Relaxed structures: GaAlPAs

One point defect at a time was put into GaAlPAs: As-on-P antisite; As interstitial; O interstitial. The perfect cell has 32 atoms. Its lattice was held, and the atoms relaxed.

A neutral As interstitial in GaAlPAs (Pmm2), 32-atom cell, spin-polarized, relaxed in PBEsol (Quantum ESPRESSO):
33
Lattice="-7.8626 0 5.5581 7.8626 0 5.5581 0 7.867 -5.5581" pbc="T T T"
Ga 1.949 5.867 -2.691
Ga -1.982 5.838 -2.626
P 3.904 5.846 -1.355
P -0.008 6.038 -1.329
Al 0.055 4.07 -0.045
Al -3.921 7.79 -0.036
Al 3.903 7.796 -0.027
As -5.781 3.963 1.319
As -1.933 3.89 1.384
As 1.978 3.877 1.404
As -5.89 7.823 1.405
As -1.991 7.769 1.429
As 1.968 7.807 1.444
As 5.899 3.884 1.464
As 5.846 7.735 1.465
Ga -5.489 1.928 2.748
Ga -1.907 1.899 2.807
Ga 1.812 1.924 2.829
Ga 5.508 1.867 2.773
Ga -2.011 5.81 2.875
Ga 1.958 5.82 2.858
P -7.353 2.961 3.468
P -3.747 1.914 4.246
P 3.68 1.897 4.199
P -0.049 1.958 4.205
P -0.02 5.725 4.166
P 3.908 5.852 4.186
As 6.998 1.662 4.688
Al 4 3.887 5.448
Al -3.908 3.903 5.543
Al -0.013 0.074 5.584
Al 0.021 3.847 5.585
Al -0.022 7.512 5.648

A neutral O interstitial in GaAlPAs (Pmm2), 32-atom cell, relaxed in PBEsol (Quantum ESPRESSO):
33
Lattice="-7.8626 0 5.5581 7.8626 0 5.5581 0 7.867 -5.5581" pbc="T T T"
Ga 2.031 5.844 -2.67
Ga -2 5.861 -2.697
P 0.023 2.321 -1.615
P 0.008 6.023 -1.429
O 0.127 1.276 -0.418
Al 0.006 4.125 -0.092
Al -3.928 7.843 -0.068
Al 3.936 7.842 -0.069
As -1.942 3.899 1.363
As 1.96 3.9 1.359
As -1.964 7.845 1.378
As 1.976 7.846 1.381
As 5.838 7.788 1.441
As -5.806 7.765 1.473
Ga -5.845 2.008 2.722
Ga -1.951 1.929 2.813
Ga 1.962 1.928 2.807
Ga 5.87 1.979 2.762
Ga -1.967 5.865 2.807
Ga 1.985 5.863 2.81
P -3.933 1.946 4.146
P 3.938 1.946 4.15
P 0.007 5.839 4.131
P 0.007 1.969 4.151
P -3.888 5.853 4.198
P 3.921 5.866 4.178
Al 0.008 0.051 5.513
Al -3.924 3.895 5.502
Al 0.008 3.91 5.478
Al 3.959 3.909 5.484
Al 0.025 7.54 5.755
As -1.958 3.943 6.915
As 1.993 3.969 6.888
